In4Si3O12 (I-43d)

In4Si3O12 was built from Bi4Si3O12 (I-43d) by replacing Bi by In.

Structure relaxed by PBEsol in the program GPAW. Also run on that structure: r2SCAN (VASP). Relaxed separately: the machine-learned potential MACE-MPA-0 and PBE (VASP).

Computing times, on virtual CPUs of a shared server
Method | k-points | One run
PBEsol (GPAW) | 3×3×3 | 3.7 min on 8 CPUs
PBE (VASP) | 3×3×3 | not given
r2SCAN (VASP) | 3×3×3 | not given
MACE-MPA-0 | n/a | under 1 s on 1 CPU
One run is the wall time to compute the 38-atom cell from scratch, at fixed geometry with those k-points, plus any analysis of its bands, orbitals and charges, which differs between methods.

{"space_group": "I-43d (No. 220)", "abc_angstrom": [9.772, 9.772, 9.772], "angles": [90, 90, 90], "sites": [["O", "48e", 0.0747, 0.1164, 0.3032], ["Si", "12a", 0, 0.25, 0.375], ["In", "16c", 0.0854, 0.0854, 0.0854]]}

In has 6 O at 2.15 to 2.25 Å; Si has 4 O at 1.65 Å.

Property | PBEsol | MACE-MPA-0 | r2SCAN | PBE
Band gap (eV) | 1.36 | n/a | 1.99 | 1.15
Formation energy (eV/atom) | −2.006 | −2.134 | n/a | −1.979
Volume per atom (Å³) | 12.28 | 13.00 | n/a | 12.91
Bulk modulus (GPa) | n/a | 73 | n/a | n/a
Harmonic-mean electron mass (m_e) | 0.277 | n/a | n/a | 0.280

In PBEsol the gap is nearly direct; the valence edge is mainly O p; the conduction edge is mainly In s and O s.

At 0 K, MACE-MPA-0 finds it unstable, with imaginary vibration at the zone centre (down to 44i cm⁻¹).